Relaxed structures: LaRu2P2

In LaRu2P2, every Ru atom was replaced by Fe, Co or Pd. Each began in the structure of LaRu2P2, and the atoms and the lattice relaxed within its symmetry.

LaPd2P2 (I4/mmm), relaxed in PBEsol (VASP):
{"group": "I4/mmm", "cell": {"a": 4.156, "c": 9.889}, "sites": [["La", "2a", 0, 0, 0], ["P", "4e", 0, 0, 0.3857], ["Pd", "4d", 0, 0.5, 0.25]]}

LaCo2P2 (I4/mmm), held on the lattice of LaRu2P2, spin-polarized, relaxed in PBEsol (VASP):
{"group": "I4/mmm", "cell": {"a": 4.016, "c": 10.572}, "sites": [["Co", "4d", 0, 0.5, 0.25], ["La", "2a", 0, 0, 0], ["P", "4e", 0, 0, 0.3497]]}
